Relaxed structures: Cd2ZnTe3

Biaxial strain was applied to Cd2ZnTe3 in the (010) plane. Positive strain is tensile. Indices refer to the conventional cell of the ordered crystal (Imm2). On the cubic axes of the simpler crystal in which Zn and Cd aren't told apart, (010) is of the type {110}. The atoms and the rest of the lattice relaxed, so that the only stress is the imposed one.

Cd2ZnTe3 (Imm2), relaxed in PBEsol (VASP):
{"group": "Imm2", "cell": {"a": 4.478, "b": 13.463, "c": 6.367}, "sites": [["Cd", "4d", 0, 0.336, 0.9988], ["Te", "2b", 0, 0.5, 0.7261], ["Te", "4d", 0, 0.1596, 0.763], ["Zn", "2a", 0, 0, 0.0004]]}

Cd2ZnTe3 (Imm2), relaxed in LDA (CP2K):
{"group": "Imm2", "cell": {"a": 4.447, "b": 13.371, "c": 6.325}, "sites": [["Cd", "4d", 0, 0.336, 0.0014], ["Te", "2b", 0, 0.5, 0.2745], ["Te", "4d", 0, 0.1593, 0.2368], ["Zn", "2a", 0, 0, 0.9991]]}

Cd2ZnTe3 (Imm2), -1% biaxial strain in the (010) plane, relaxed in PBEsol (VASP):
{"group": "Imm2", "cell": {"a": 4.433, "b": 13.582, "c": 6.304}, "sites": [["Cd", "4d", 0, 0.3357, 0.0035], ["Te", "2b", 0, 0.5, 0.2721], ["Te", "4d", 0, 0.1595, 0.2351], ["Zn", "2a", 0, 0, 0.0007]]}

Cd2ZnTe3 (Imm2), -2% biaxial strain in the (010) plane, relaxed in PBEsol (VASP):
{"group": "Imm2", "cell": {"a": 4.388, "b": 13.71, "c": 6.24}, "sites": [["Cd", "4d", 0, 0.3354, 0.0059], ["Te", "2b", 0, 0.5, 0.2701], ["Te", "4d", 0, 0.1595, 0.2331], ["Zn", "2a", 0, 0, 0.002]]}

Cd2ZnTe3 (Imm2), -3% biaxial strain in the (010) plane, relaxed in PBEsol (VASP):
{"group": "Imm2", "cell": {"a": 4.343, "b": 13.844, "c": 6.176}, "sites": [["Cd", "4d", 0, 0.335, 0.0086], ["Te", "2b", 0, 0.5, 0.2678], ["Te", "4d", 0, 0.1593, 0.2309], ["Zn", "2a", 0, 0, 0.0034]]}

Cd2ZnTe3 (Imm2), -3% biaxial strain in the (010) plane, relaxed in r2SCAN (GPAW):
{"group": "Imm2", "cell": {"a": 4.368, "b": 13.916, "c": 6.219}, "sites": [["Cd", "4d", 0, 0.335, 0.9915], ["Te", "2b", 0, 0.5, 0.7317], ["Te", "4d", 0, 0.159, 0.7692], ["Zn", "2a", 0, 0, 0.9969]]}

Cd2ZnTe3 (Imm2), -3% biaxial strain in the (010) plane, relaxed in LDA (CP2K):
{"group": "Imm2", "cell": {"a": 4.313, "b": 13.753, "c": 6.135}, "sites": [["Cd", "4d", 0, 0.3349, 0.0087], ["Te", "2b", 0, 0.5, 0.2682], ["Te", "4d", 0, 0.159, 0.2307], ["Zn", "2a", 0, 0, 0.0029]]}

Cd2ZnTe3 (Imm2), -3% biaxial strain in the (010) plane, other dimensions held, relaxed in PBEsol (VASP):
{"group": "Imm2", "cell": {"a": 4.343, "b": 13.463, "c": 6.176}, "sites": [["Cd", "4d", 0, 0.3353, 0.0058], ["Te", "2b", 0, 0.5, 0.2708], ["Te", "4d", 0, 0.1592, 0.2336], ["Zn", "2a", 0, 0, 0.0006]]}
